Trigonal GaSc2B3N6 from first principles

GaSc2B3N6 was derived from GaAl2B3N6 (P3m1; itself made from BN by substitution) by replacing Al by Sc.

The geometry is from PBE+D3(BJ) (VASP, 520 eV cutoff) under symmetry constraints.

Computing times, on virtual CPUs of a shared server
Method | k-points | One run
PBE+D3(BJ) (VASP) | 13×13×2 | 3.8 min on 1 CPU
r2SCAN+rVV10 (VASP) | 13×13×2 | 9.9 min on 2 CPUs
One run is the wall time to compute the 12-atom cell from scratch, at fixed geometry with those k-points, plus any analysis of its bands, orbitals and charges, which differs between methods.

An atom moved by 1.2 Å as the cell relaxed, so its bonds may not be those that it was built with. A machine-learned potential finds that this structure, once disturbed, distorts and gains at least 583 meV per atom. The density of states is a broadened average over interpolated bands, and can be 20% or more from the value at the Fermi level itself.

The crystal is trigonal (P3m1). Its primitive cell in extended XYZ format, in Å:
12
Lattice="2.7319 0 0 -1.366 2.3659 0 0 0 18.592" pbc="T T T"
B 0 0 11.241
B 0 0 7.907
B 0 0 17.78
N 1.366 0.789 0.187
N 0 1.577 3.068
N 1.366 0.789 7.897
N 0 1.577 11.212
N 1.366 0.789 14.007
N 0 1.577 16.898
Sc 0 0 1.64
Sc 0 0 15.335
Ga 0 0 4.38

Property | PBE+D3(BJ)
Formation energy (eV/atom) | −0.255
Volume per atom (Å³) | 10.01
Density of states within 0.4 eV of E_F (states/eV per atom) | 0.33

It has no band gap in PBE+D3(BJ), and the states at the Fermi level are mainly N p. Local-orbital LDA in the program CP2K disagrees on the formation energy, giving −0.559 eV/atom.